Relaxed structures: CaO3

In CaO3, a fraction x of the O atoms was replaced by S. Every composition used one cell of 8 atoms with 6 of these sites, and the atoms and the lattice relaxed.

CaO3 (Aea2), relaxed in BEEF-vdW (VASP):
{"group": "Aea2", "cell": {"a": 5.859, "b": 6.093, "c": 5.776}, "sites": [["Ca", "4a", 0, 0, 0.9982], ["O", "4a", 0, 0, 0.4718], ["O", "8b", 0.1363, 0.1448, 0.6232]]}

CaO3 (Aea2), relaxed in r2SCAN+D3(BJ)-ATM (our DFT code):
{"group": "Aea2", "cell": {"a": 5.626, "b": 6.076, "c": 5.585}, "sites": [["Ca", "4a", 0, 0, 0.0013], ["O", "4a", 0, 0, 0.4689], ["O", "8b", 0.1317, 0.1472, 0.6231]]}

CaO3 (Aea2), relaxed in LDA (CP2K):
{"group": "Aea2", "cell": {"a": 5.546, "b": 6.048, "c": 5.492}, "sites": [["Ca", "4a", 0, 0, 0.0034], ["O", "4a", 0, 0, 0.4669], ["O", "8b", 0.1311, 0.1487, 0.6231]]}

CaSO2 (Aea2), unstable to distortion according to a learned potential, relaxed in PBEsol (our DFT code):
{"group": "Aea2", "cell": {"a": 5.682, "b": 6.376, "c": 6.137}, "sites": [["Ca", "4a", 0, 0, 0.9933], ["O", "8b", 0.1334, 0.1606, 0.6279], ["S", "4a", 0, 0, 0.4675]]}

CaSO2 (Aea2), unstable to distortion according to a learned potential, relaxed in HSE06 (VASP):
{"group": "Aea2", "cell": {"a": 5.747, "b": 6.448, "c": 6.22}, "sites": [["Ca", "4a", 0, 0, 0.995], ["O", "8b", 0.13, 0.1574, 0.6255], ["S", "4a", 0, 0, 0.4705]]}

CaSO2 (Aea2), unstable to distortion according to a learned potential, relaxed in LDA (CP2K):
{"group": "Aea2", "cell": {"a": 5.624, "b": 6.33, "c": 6.045}, "sites": [["Ca", "4a", 0, 0, 0.9928], ["O", "8b", 0.1335, 0.1623, 0.6289], ["S", "4a", 0, 0, 0.4658]]}

Ca2S3O3 (C2), unstable to distortion according to a learned potential, relaxed in PBEsol (our DFT code):
{"group": "C2", "cell": {"a": 6.812, "b": 5.945, "c": 7.228, "beta": 112.86}, "sites": [["Ca", "2a", 0, 0.9097, 0], ["Ca", "2b", 0, 0.573, 0.5], ["O", "2a", 0, 0.5105, 0], ["O", "4c", 0.1241, 0.912, 0.4098], ["S", "2b", 0, 0.0809, 0.5], ["S", "4c", 0.0632, 0.3345, 0.8331]]}

Ca2S3O3 (C2), unstable to distortion according to a learned potential, relaxed in BEEF-vdW (VASP):
{"group": "C2", "cell": {"a": 7.039, "b": 6.085, "c": 7.399, "beta": 112.99}, "sites": [["Ca", "2a", 0, 0.9184, 0], ["Ca", "2b", 0, 0.5645, 0.5], ["O", "2a", 0, 0.5181, 0], ["O", "4c", 0.114, 0.9036, 0.4027], ["S", "2b", 0, 0.0678, 0.5], ["S", "4c", 0.071, 0.3455, 0.8432]]}

Ca2S3O3 (C2), unstable to distortion according to a learned potential, relaxed in r2SCAN+D3(BJ)-ATM (our DFT code):
{"group": "C2", "cell": {"a": 6.791, "b": 5.959, "c": 7.348, "beta": 113.16}, "sites": [["Ca", "2a", 0, 0.9135, 0], ["Ca", "2b", 0, 0.568, 0.5], ["O", "2a", 0, 0.5137, 0], ["O", "4c", 0.1205, 0.9085, 0.4073], ["S", "2b", 0, 0.075, 0.5], ["S", "4c", 0.0608, 0.3399, 0.8356]]}

Ca2S3O3 (C2), unstable to distortion according to a learned potential, relaxed in HSE06 (VASP):
{"group": "C2", "cell": {"a": 6.935, "b": 6.002, "c": 7.31, "beta": 112.92}, "sites": [["Ca", "2a", 0, 0.9136, 0], ["Ca", "2b", 0, 0.5669, 0.5], ["O", "2a", 0, 0.5119, 0], ["O", "4c", 0.1146, 0.9078, 0.4038], ["S", "2b", 0, 0.0722, 0.5], ["S", "4c", 0.0666, 0.3434, 0.8428]]}

Ca2S3O3 (C2), unstable to distortion according to a learned potential, relaxed in LDA (CP2K):
{"group": "C2", "cell": {"a": 6.719, "b": 5.924, "c": 7.137, "beta": 113.06}, "sites": [["Ca", "2a", 0, 0.9092, 0], ["Ca", "2b", 0, 0.5759, 0.5], ["O", "2a", 0, 0.51, 0], ["O", "4c", 0.125, 0.9117, 0.4077], ["S", "2b", 0, 0.0821, 0.5], ["S", "4c", 0.0628, 0.3332, 0.8319]]}

Ca2S5O (C2), unstable to distortion according to a learned potential, relaxed in PBEsol (our DFT code):
{"group": "C2", "cell": {"a": 7.499, "b": 6.501, "c": 6.773, "beta": 91.04}, "sites": [["Ca", "2a", 0, 0.0049, 0], ["Ca", "2b", 0, 0.4884, 0.5], ["O", "2b", 0, 0.0313, 0.5], ["S", "2a", 0, 0.561, 0], ["S", "4c", 0.1457, 0.8769, 0.6359], ["S", "4c", 0.1699, 0.3638, 0.8527]]}

Ca2S5O (C2), unstable to distortion according to a learned potential, relaxed in HSE06 (VASP):
{"group": "C2", "cell": {"a": 7.484, "b": 6.639, "c": 7.047, "beta": 91.07}, "sites": [["Ca", "2a", 0, 0.0009, 0], ["Ca", "2b", 0, 0.4894, 0.5], ["O", "2b", 0, 0.0252, 0.5], ["S", "2a", 0, 0.5563, 0], ["S", "4c", 0.1413, 0.8801, 0.6346], ["S", "4c", 0.1623, 0.3675, 0.8514]]}

Ca2S5O (C2), unstable to distortion according to a learned potential, relaxed in LDA (CP2K):
{"group": "C2", "cell": {"a": 7.497, "b": 6.343, "c": 6.675, "beta": 90.96}, "sites": [["Ca", "2a", 0, 0.0042, 0], ["Ca", "2b", 0, 0.4803, 0.5], ["O", "2b", 0, 0.0375, 0.5], ["S", "2a", 0, 0.5631, 0], ["S", "4c", 0.147, 0.8777, 0.6353], ["S", "4c", 0.1724, 0.3632, 0.8543]]}

CaS3 (Aea2), relaxed in BEEF-vdW (VASP):
{"group": "Aea2", "cell": {"a": 6.851, "b": 7.759, "c": 6.997}, "sites": [["Ca", "4a", 0, 0, 0.9929], ["S", "4a", 0, 0, 0.4535], ["S", "8b", 0.1481, 0.1673, 0.6351]]}
